Relaxed structures: Rh2CdGe3

In Rh2CdGe3, every Cd atom was replaced by Zn or In. Each began in the structure of Rh2CdGe3, and the atoms and the lattice relaxed within its symmetry.

Rh2ZnGe3 (Fmm2), held on the lattice of Rh2CdGe3, relaxed in PBE (GPAW):
{"group": "Fmm2", "cell": {"a": 5.599, "b": 8.878, "c": 8.227}, "sites": [["Ge", "4a", 0, 0, 0.1668], ["Ge", "8c", 0, 0.1537, 0.4988], ["Rh", "8b", 0.25, 0.25, 0.2501], ["Zn", "4a", 0, 0, 0.8354]]}
